Relaxed structures: Ti2Si3C3Sn2

In Ti2Si3C3Sn2, every Si atom was replaced by Ta or Pb. Each began in the structure of Ti2Si3C3Sn2, and the atoms and the lattice relaxed within its symmetry.

Ti2Si3C3Sn2 (P3m1), spin-polarized, unstable to distortion according to a learned potential, relaxed in PBEsol (VASP):
{"group": "P3m1", "cell": {"a": 3.131, "c": 17.875}, "sites": [["C", "1b", "1/3", "2/3", 0.542], ["C", "1b", "1/3", "2/3", 0.9734], ["C", "1c", "2/3", "1/3", 0.1136], ["Si", "1a", 0, 0, 0.1504], ["Si", "1b", "1/3", "2/3", 0.869], ["Si", "1c", "2/3", "1/3", 0.0087], ["Sn", "1b", "1/3", "2/3", 0.4248], ["Sn", "1c", "2/3", "1/3", 0.6052], ["Ti", "1a", 0, 0, 0.2999], ["Ti", "1c", "2/3", "1/3", 0.763]]}
